Relaxed structures: HfTi2VO8

In HfTi2VO8, every V atom was replaced by Nb, Mo, Ta or W. Each began in the structure of HfTi2VO8, and the atoms and the lattice relaxed within its symmetry.

HfTi2VO8 (Imm2), spin-polarized, relaxed in PBEsol (VASP):
{"group": "Imm2", "cell": {"a": 6.512, "b": 6.582, "c": 5.988}, "sites": [["Hf", "2b", 0, 0.5, 0.9998], ["O", "4c", 0.2005, 0.5, 0.7377], ["O", "4c", 0.2031, 0.5, 0.2638], ["O", "4d", 0, 0.1884, 0.9965], ["O", "4d", 0, 0.1916, 0.5061], ["Ti", "2a", 0, 0, 0.2456], ["Ti", "2b", 0, 0.5, 0.5003], ["V", "2a", 0, 0, 0.746]]}

HfTi2NbO8 (Imm2), spin-polarized, relaxed in PBEsol (VASP):
{"group": "Imm2", "cell": {"a": 6.618, "b": 6.695, "c": 6.072}, "sites": [["Hf", "2b", 0, 0.5, 0.9985], ["Nb", "2a", 0, 0, 0.7465], ["O", "4c", 0.1985, 0.5, 0.2616], ["O", "4c", 0.1993, 0.5, 0.7389], ["O", "4d", 0, 0.1927, 0.0014], ["O", "4d", 0, 0.1954, 0.4988], ["Ti", "2a", 0, 0, 0.2491], ["Ti", "2b", 0, 0.5, 0.5046]]}

HfTi2MoO8 (Imm2), spin-polarized, relaxed in PBEsol (VASP):
{"group": "Imm2", "cell": {"a": 6.579, "b": 6.654, "c": 6.07}, "sites": [["Hf", "2b", 0, 0.5, 0.9959], ["Mo", "2a", 0, 0, 0.7474], ["O", "4c", 0.1991, 0.5, 0.7389], ["O", "4c", 0.1997, 0.5, 0.262], ["O", "4d", 0, 0.1909, 0.0052], ["O", "4d", 0, 0.1965, 0.4963], ["Ti", "2a", 0, 0, 0.2518], ["Ti", "2b", 0, 0.5, 0.5001]]}

HfTi2TaO8 (Imm2), spin-polarized, relaxed in PBEsol (VASP):
{"group": "Imm2", "cell": {"a": 6.617, "b": 6.7, "c": 6.095}, "sites": [["Hf", "2b", 0, 0.5, 0.9985], ["O", "4c", 0.1989, 0.5, 0.2597], ["O", "4c", 0.1994, 0.5, 0.7389], ["O", "4d", 0, 0.1925, 0.9983], ["O", "4d", 0, 0.195, 0.5014], ["Ta", "2a", 0, 0, 0.7475], ["Ti", "2a", 0, 0, 0.2506], ["Ti", "2b", 0, 0.5, 0.5068]]}

HfTi2TaO8 (Imm2), held on the lattice of HfTi2VO8, spin-polarized, relaxed in r2SCAN (VASP):
{"group": "Imm2", "cell": {"a": 6.495, "b": 6.57, "c": 6.067}, "sites": [["Hf", "2b", 0, 0.5, 0.998], ["O", "4c", 0.1983, 0.5, 0.2597], ["O", "4c", 0.1998, 0.5, 0.7395], ["O", "4d", 0, 0.1925, 0.9986], ["O", "4d", 0, 0.1955, 0.5008], ["Ta", "2a", 0, 0, 0.7471], ["Ti", "2a", 0, 0, 0.2506], ["Ti", "2b", 0, 0.5, 0.507]]}

HfTi2TaO8 (Imm2), held on the lattice of HfTi2VO8, spin-polarized, relaxed in PBEsol (VASP):
{"group": "Imm2", "cell": {"a": 6.512, "b": 6.582, "c": 5.989}, "sites": [["Hf", "2b", 0, 0.5, 0.9978], ["O", "4c", 0.1993, 0.5, 0.261], ["O", "4c", 0.2014, 0.5, 0.7386], ["O", "4d", 0, 0.1934, 0.0006], ["O", "4d", 0, 0.1978, 0.4991], ["Ta", "2a", 0, 0, 0.7471], ["Ti", "2a", 0, 0, 0.251], ["Ti", "2b", 0, 0.5, 0.5056]]}
